Relaxed structures: Ga2BAs3

In Ga2BAs3, every Ga atom was replaced by Al or In. Each began in the structure of Ga2BAs3, and the atoms and the lattice relaxed within its symmetry.

In2BAs3 (P3m1), relaxed in PBEsol (VASP):
{"group": "P3m1", "cell": {"a": 4.001, "c": 10.053}, "sites": [["As", "1a", 0, 0, 0.7561], ["As", "1b", "1/3", "2/3", 0.1223], ["As", "1c", "2/3", "1/3", 0.3856], ["B", "1b", "1/3", "2/3", 0.3259], ["In", "1a", 0, 0, 0.0133], ["In", "1c", "2/3", "1/3", 0.6468]]}

In2BAs3 (P3m1), held on the lattice of Ga2BAs3, relaxed in PBEsol (VASP):
{"group": "P3m1", "cell": {"a": 3.798, "c": 9.412}, "sites": [["As", "1a", 0, 0, 0.7555], ["As", "1b", "1/3", "2/3", 0.1245], ["As", "1c", "2/3", "1/3", 0.3817], ["B", "1b", "1/3", "2/3", 0.3338], ["In", "1a", 0, 0, 0.0121], ["In", "1c", "2/3", "1/3", 0.6425]]}
